Relaxed structures: Cs2As3

In Cs2As3, one As atom in 18 (site 2 of 2) was replaced by Si, Sn or Pb. All runs used one cell of 30 atoms, in which the atoms and the lattice relaxed.

Si substituting for As (site 2 of 2) in Cs2As3 (Fmmm), 1 in 18, spin-polarized, relaxed in HSE06:
30
Lattice="0.0253 5.2365 -7.9725 -0.0253 5.2365 7.9725 14.8144 5.2365 -0.0469" pbc="T T T"
Cs 7.434 7.843 -4.074
Cs 12.356 7.857 -4.034
Cs 2.523 7.883 -3.941
As 0.01 5.236 -2.387
As 9.877 5.236 -2.447
As 4.97 10.473 -2.364
As 2.062 5.236 -1.177
As 7.817 5.236 -1.245
As 11.936 5.236 -1.248
As 2.842 10.473 -1.166
Si 6.955 10.473 -1.182
As 12.768 10.473 -1.233
Cs 9.888 8.094 -0.058
Cs 9.888 12.852 -0.058
Cs 4.904 2.905 0.026
Cs 4.904 7.568 0.026
Cs 14.806 7.624 -0.041
Cs 14.806 13.322 -0.041
As 7.824 5.236 1.132
As 11.937 5.236 1.128
As 6.991 10.473 1.114
As 12.759 10.473 1.143
As 2.055 5.236 1.202
As 2.865 10.473 1.204
As 9.883 5.236 2.332
As -0.004 5.236 2.402
As 4.922 10.473 2.417
Cs 7.409 7.867 3.898
Cs 12.331 7.853 3.938
Cs 2.498 7.826 4.032

Si substituting for As (site 2 of 2) in Cs2As3 (Fmmm), 1 in 18, spin-polarized, relaxed in PBEsol:
30
Lattice="0.0162 5.1206 -7.8143 -0.0162 5.1206 7.8143 14.4997 5.1206 -0.0299" pbc="T T T"
Cs 7.257 7.672 -3.976
Cs 2.474 7.706 -3.872
Cs 12.087 7.685 -3.942
As 0.01 5.121 -2.398
As 9.665 5.121 -2.441
As 4.856 10.241 -2.362
As 2.068 5.121 -1.184
As 7.602 5.121 -1.232
As 11.731 5.121 -1.239
As 2.736 10.241 -1.16
Si 6.859 10.241 -1.182
As 12.449 10.241 -1.219
Cs 4.804 2.817 0.034
Cs 4.804 7.424 0.034
Cs 14.496 7.454 -0.025
Cs 9.673 7.913 -0.044
Cs 9.673 12.569 -0.044
Cs 14.496 13.029 -0.025
As 7.609 5.121 1.148
As 11.73 5.121 1.142
As 6.893 10.241 1.122
As 2.059 5.121 1.197
As 2.757 10.241 1.219
As 12.439 10.241 1.16
As -0.002 5.121 2.405
As 9.673 5.121 2.353
As 4.827 10.241 2.431
Cs 7.241 7.69 3.838
Cs 2.458 7.656 3.942
Cs 12.071 7.677 3.872

Si substituting for As (site 2 of 2) in Cs2As3 (Fmmm), 1 in 18, spin-polarized, relaxed in r2SCAN:
30
Lattice="0.0238 5.2186 -7.9169 -0.0238 5.2186 7.9169 14.757 5.2186 -0.0438" pbc="T T T"
Cs 7.404 7.818 -4.042
Cs 12.307 7.83 -4.002
Cs 2.506 7.852 -3.918
As 9.842 5.219 -2.451
As 0.008 5.219 -2.396
As 4.948 10.437 -2.373
As 2.063 5.219 -1.181
As 7.779 5.219 -1.245
As 11.904 5.219 -1.244
As 2.822 10.437 -1.167
Si 6.937 10.437 -1.187
As 12.706 10.437 -1.232
Cs 9.852 8.098 -0.052
Cs 9.852 12.777 -0.052
Cs 4.89 2.921 0.024
Cs 4.89 7.517 0.024
Cs 14.747 7.566 -0.036
Cs 14.747 13.309 -0.036
As 7.785 5.219 1.136
As 11.903 5.219 1.137
As 6.974 10.437 1.112
As 12.697 10.437 1.149
As 2.056 5.219 1.203
As 2.846 10.437 1.207
As 9.845 5.219 2.344
As -0.005 5.219 2.41
As 4.906 10.437 2.422
Cs 7.38 7.838 3.875
Cs 12.283 7.826 3.914
Cs 2.483 7.804 3.999

Sn substituting for As (site 2 of 2) in Cs2As3 (Fmmm), 1 in 18, spin-polarized, relaxed in HSE06:
30
Lattice="-0.0097 5.2685 -8.047 0.0097 5.2685 8.047 14.8362 5.2685 0.0178" pbc="T T T"
Cs 7.447 7.811 -4.144
Cs 2.464 7.925 -3.983
Cs 12.355 7.914 -3.99
As 4.815 10.537 -2.506
As 9.921 5.269 -2.375
As 14.828 10.537 -2.361
Sn 7.101 10.537 -1.3
As 2.05 5.269 -1.178
As 7.856 5.269 -1.181
As 11.981 5.269 -1.173
As 2.797 10.537 -1.173
As 12.776 10.537 -1.151
Cs 4.885 2.913 0.04
Cs 4.885 7.624 0.04
Cs 14.816 7.687 0.034
Cs 9.965 8.1 0.035
Cs 9.965 12.974 0.035
Cs 14.816 13.387 0.034
As 2.051 5.269 1.203
As 7.853 5.269 1.196
As 11.976 5.269 1.211
As 2.873 10.537 1.193
As 12.776 10.537 1.227
As 7.024 10.537 1.267
As 9.911 5.269 2.407
As 4.902 10.537 2.439
As 14.832 10.537 2.43
Cs 7.456 7.995 3.903
Cs 2.474 7.881 4.064
Cs 12.364 7.891 4.057

Sn substituting for As (site 2 of 2) in Cs2As3 (Fmmm), 1 in 18, spin-polarized, relaxed in PBEsol:
30
Lattice="-0.031 5.1508 -7.8827 0.031 5.1508 7.8827 14.5087 5.1508 0.0572" pbc="T T T"
Cs 7.241 7.624 -4.031
Cs 2.405 7.738 -3.917
Cs 12.065 7.742 -3.866
As 4.712 10.302 -2.516
As 9.699 5.151 -2.343
As 14.497 10.302 -2.327
Sn 7.013 10.302 -1.31
As 2.055 5.151 -1.181
As 2.698 10.302 -1.185
As 7.631 5.151 -1.144
As 11.763 5.151 -1.133
As 12.444 10.302 -1.107
Cs 4.785 2.822 0.041
Cs 4.785 7.48 0.041
Cs 14.499 7.514 0.075
Cs 9.736 7.92 0.081
Cs 9.736 12.683 0.081
Cs 14.499 13.089 0.075
As 2.06 5.151 1.203
As 7.624 5.151 1.237
As 2.763 10.302 1.193
As 11.753 5.151 1.254
As 6.927 10.302 1.26
As 12.447 10.302 1.276
As 4.808 10.302 2.441
As 9.685 5.151 2.457
As 14.513 10.302 2.481
Cs 7.272 7.828 3.852
Cs 2.436 7.715 3.965
Cs 12.096 7.71 4.017

Sn substituting for As (site 2 of 2) in Cs2As3 (Fmmm), 1 in 18, spin-polarized, relaxed in r2SCAN:
30
Lattice="-0.0244 5.2475 -7.9922 0.0244 5.2475 7.9922 14.7668 5.2475 0.0447" pbc="T T T"
Cs 7.399 7.772 -4.095
Cs 2.434 7.886 -3.964
Cs 12.285 7.887 -3.932
As 4.793 10.495 -2.522
As 9.873 5.248 -2.355
As 14.754 10.495 -2.339
Sn 7.09 10.495 -1.313
As 2.05 5.248 -1.18
As 7.806 5.248 -1.157
As 2.782 10.495 -1.182
As 11.936 5.248 -1.147
As 12.701 10.495 -1.121
Cs 4.877 2.927 0.037
Cs 4.877 7.568 0.037
Cs 14.748 7.623 0.064
Cs 9.916 8.102 0.071
Cs 9.916 12.888 0.071
Cs 14.748 13.367 0.064
As 2.054 5.248 1.206
As 7.801 5.248 1.225
As 11.93 5.248 1.241
As 2.855 10.495 1.189
As 7.006 10.495 1.263
As 12.703 10.495 1.263
As 9.862 5.248 2.443
As 4.887 10.495 2.438
As 14.765 10.495 2.469
Cs 7.424 7.97 3.897
Cs 2.458 7.856 4.028
Cs 12.309 7.855 4.06

Pb substituting for As (site 2 of 2) in Cs2As3 (Fmmm), 1 in 18, spin-polarized, relaxed in HSE06:
30
Lattice="-0.0409 5.2778 -8.065 0.0409 5.2778 8.065 14.8187 5.2778 0.0749" pbc="T T T"
Cs 7.402 7.784 -4.146
Cs 2.437 7.941 -3.995
Cs 12.327 7.932 -3.936
As 4.774 10.556 -2.544
As 9.915 5.278 -2.313
As 14.797 10.556 -2.302
Pb 7.168 10.556 -1.348
As 2.041 5.278 -1.181
As 2.79 10.556 -1.177
As 7.85 5.278 -1.123
As 11.973 5.278 -1.106
As 12.748 10.556 -1.087
Cs 4.881 2.902 0.042
Cs 4.881 7.653 0.042
Cs 14.798 7.704 0.094
Cs 9.965 8.101 0.109
Cs 9.965 13.01 0.109
Cs 14.798 13.407 0.094
As 2.048 5.278 1.199
As 2.875 10.556 1.189
As 7.839 5.278 1.254
As 11.963 5.278 1.279
As 7.031 10.556 1.306
As 12.754 10.556 1.293
As 4.899 10.556 2.443
As 9.893 5.278 2.473
As 14.816 10.556 2.489
Cs 7.443 8.049 3.919
Cs 2.477 7.892 4.07
Cs 12.368 7.902 4.129

Pb substituting for As (site 2 of 2) in Cs2As3 (Fmmm), 1 in 18, spin-polarized, relaxed in PBEsol:
30
Lattice="-0.0668 5.1631 -7.8959 0.0668 5.1631 7.8959 14.4795 5.1631 0.1227" pbc="T T T"
Cs 7.19 7.601 -4.022
Cs 2.371 7.758 -3.928
Cs 12.022 7.767 -3.8
As 9.685 5.163 -2.273
As 14.455 10.326 -2.257
Pb 7.079 10.326 -1.359
As 2.047 5.163 -1.184
As 2.69 10.326 -1.193
As 7.616 5.163 -1.079
As 11.746 5.163 -1.059
As 12.405 10.326 -1.031
Cs 4.777 2.815 0.043
Cs 4.777 7.511 0.043
Cs 14.469 7.539 0.145
Cs 14.469 13.114 0.145
Cs 9.728 7.924 0.163
Cs 9.728 12.729 0.163
As 2.059 5.163 1.2
As 2.762 10.326 1.186
As 7.599 5.163 1.303
As 11.73 5.163 1.33
As 6.931 10.326 1.294
As 12.416 10.326 1.354
As 4.801 10.326 2.441
As 9.657 5.163 2.531
As 14.486 10.326 2.55
Cs 7.256 7.889 3.874
Cs 2.438 7.731 3.968
Cs 12.089 7.722 4.096
As 4.739 5.163 5.339

Pb substituting for As (site 2 of 2) in Cs2As3 (Fmmm), 1 in 18, spin-polarized, relaxed in r2SCAN:
30
Lattice="-0.0557 5.2565 -8.0105 0.0557 5.2565 8.0105 14.7405 5.2565 0.1019" pbc="T T T"
Cs 7.345 7.745 -4.087
Cs 2.405 7.901 -3.98
Cs 12.248 7.904 -3.878
As 9.862 5.256 -2.293
As 14.715 10.513 -2.28
Pb 7.16 10.513 -1.361
As 2.042 5.256 -1.185
As 2.773 10.513 -1.191
As 7.794 5.256 -1.099
As 11.921 5.257 -1.08
As 12.664 10.513 -1.056
Cs 4.869 2.913 0.038
Cs 4.869 7.6 0.038
Cs 14.723 7.641 0.123
Cs 9.907 8.102 0.145
Cs 9.907 12.924 0.145
Cs 14.723 13.385 0.123
As 2.053 5.256 1.2
As 2.855 10.513 1.181
As 7.781 5.256 1.284
As 11.911 5.256 1.31
As 7.011 10.513 1.306
As 12.675 10.513 1.33
As 4.88 10.513 2.441
As 9.839 5.256 2.509
As 14.741 10.513 2.527
Cs 7.401 8.025 3.924
Cs 2.461 7.869 4.031
Cs 12.303 7.865 4.133
As 4.807 5.256 5.447
